Al5InSb2As4 (P3m1)

Al5InSb2As4 was modelled from Al5BP2As4 (P3m1; itself made from AlAs by substitution) by replacing B by In, then replacing P by Sb.

Method
VASP relaxed the cell in r2SCAN, with PBE PAW potentials (Al, As, In_d, Sb), a 520 eV cutoff, Gaussian smearing of 0.1 eV. That geometry also served for the hybrid HSE06 (VASP). A copy was also relaxed with PBEsol (VASP).

Computing times, on virtual CPUs of a shared AMD EPYC server
Method | k-points | One run
r2SCAN (VASP) | 7×7×1 | 4.1 min on 1 CPU
PBEsol (VASP) | 7×7×1 | 1.9 min on 1 CPU
revTPSS (VASP) | 7×7×1 | 12 min on 2 CPUs
HSE06 (VASP) | 8×8×1 | 6.8 min on 16 CPUs
DD-RSH-CAM (VASP) | 4×4×1 | 2.7 min on 6 CPUs
One run is the wall time to compute the 12-atom cell from scratch, at fixed geometry with those k-points, plus any analysis of its bands, orbitals and charges, which differs between methods. HSE06 (VASP) takes its exact exchange from every second k-point along each axis. One run of DD-RSH-CAM (VASP) leaves out the run for its permittivity.

Spin-orbit coupling is left out of the properties listed below, though the crystal holds Sb. Optical values are for the mean permittivity over polarisations, from direct transitions, broadened by 0.1 eV or more, and lack excitons, local fields and phonons. They have a k-mesh of their own (10×10×2), which can leave them a few per cent off. For HSE06 they come from the transitions of r2SCAN, all moved by the difference between the direct gaps, which can jump by a few tenths of an eV where that gap changes its k-point or its bands. The onset of absorption is not the band gap. In tests on known crystals, it was typically 23% too low in PBEsol and 8% too low in r2SCAN, but 9% too high with the hybrid HSE06. In tests on transparent crystals, the index at 589 nm was typically 11% too high in PBEsol and 6% too high in r2SCAN, and 3 or 4% off with the hybrid HSE06.

Structure
The crystal is trigonal (P3m1). Its primitive cell in POSCAR format:
Al5InSb2As4
1.0
3.6231 2.0918 0
-3.6231 2.0918 0
0 0 20.5074
In Al Sb As
1 5 2 4
Direct
0.3333 0.6667 0.1726
0 0 0.9872
0.6667 0.3333 0.339
0 0 0.4953
0.3333 0.6667 0.6737
0.6667 0.3333 0.8305
0.3333 0.6667 0.0354
0.3333 0.6667 0.5439
0.6667 0.3333 0.2198
0 0 0.3753
0.6667 0.3333 0.7104
0 0 0.8671

Properties
Property | r2SCAN | HSE06 | PBEsol
Band gap (eV) | 0.97 | 1.26 | 0.46
Formation energy (eV/atom) | −0.436 | n/a | −0.261
Volume per atom (Å³) | 25.90 | n/a | 25.82
Onset of strong absorption (10 per μm), in eV | 2.55 | 2.80 | 2.09
Reflectance at 589 nm (%) | 32.3 | 30.2 | 39.1
Refractive index at 589 nm | 3.63 | 3.44 | 4.28

In r2SCAN the gap is direct; the valence edge is mainly Sb p; the conduction edge is mainly As s and Al s.

Stability
At 0 K, the machine-learned potential PET-OMat-S+D3(BJ) finds no imaginary vibration in a supercell of 48 atoms.